Relaxed structures: GaAl2BN4

In GaAl2BN4, every Al atom was replaced by Sc, Y or In. Each began in the structure of GaAl2BN4, and the atoms and the lattice relaxed within its symmetry.

GaAl2BN4 (Pm), unstable to distortion according to a learned potential, relaxed in PBEsol (Quantum ESPRESSO):
{"group": "Pm", "cell": {"a": 4.858, "b": 2.998, "c": 5.212, "beta": 90.19}, "sites": [["Al", "1a", 0.5024, 0, 0.671], ["Al", "1b", 0.0016, 0.5, 0.8439], ["B", "1b", 0.51, 0.5, 0.1541], ["Ga", "1a", 0.9988, 0, 0.323], ["N", "1a", 0.4012, 0, 0.3066], ["N", "1a", 0.8876, 0, 0.6711], ["N", "1b", 0.3896, 0.5, 0.8703], ["N", "1b", 0.8289, 0.5, 0.16]]}

GaSc2BN4 (Pm), unstable to distortion according to a learned potential, relaxed in PBEsol (Quantum ESPRESSO):
{"group": "Pm", "cell": {"a": 4.585, "b": 3.038, "c": 5.924, "beta": 91.85}, "sites": [["B", "1b", 0.4696, 0.5, 0.1268], ["Ga", "1a", 0.9475, 0, 0.3435], ["N", "1a", 0.0622, 0, 0.6532], ["N", "1a", 0.249, 0, 0.1333], ["N", "1b", 0.5686, 0.5, 0.8833], ["N", "1b", 0.669, 0.5, 0.3343], ["Sc", "1a", 0.5188, 0, 0.6369], ["Sc", "1b", 0.0353, 0.5, 0.8887]]}

GaIn2BN4 (Pm), unstable to distortion according to a learned potential, relaxed in PBEsol (Quantum ESPRESSO):
{"group": "Pm", "cell": {"a": 5.099, "b": 3.195, "c": 5.694, "beta": 90.74}, "sites": [["B", "1b", 0.511, 0.5, 0.1497], ["Ga", "1a", 0.991, 0, 0.3217], ["In", "1a", 0.4946, 0, 0.651], ["In", "1b", 0.0025, 0.5, 0.864], ["N", "1a", 0.381, 0, 0.2795], ["N", "1a", 0.9121, 0, 0.6449], ["N", "1b", 0.4157, 0.5, 0.8966], ["N", "1b", 0.8121, 0.5, 0.1926]]}

GaSc2BN4 (Pm), held on the lattice of GaAl2BN4, relaxed in PBEsol (Quantum ESPRESSO):
{"group": "Pm", "cell": {"a": 4.858, "b": 2.998, "c": 5.212, "beta": 90.19}, "sites": [["B", "1b", 0.4733, 0.5, 0.1156], ["Ga", "1a", 0.9517, 0, 0.355], ["N", "1a", 0.0667, 0, 0.6842], ["N", "1a", 0.2892, 0, 0.176], ["N", "1b", 0.5594, 0.5, 0.8482], ["N", "1b", 0.7075, 0.5, 0.3092], ["Sc", "1a", 0.4794, 0, 0.598], ["Sc", "1b", 0.9929, 0.5, 0.9138]]}
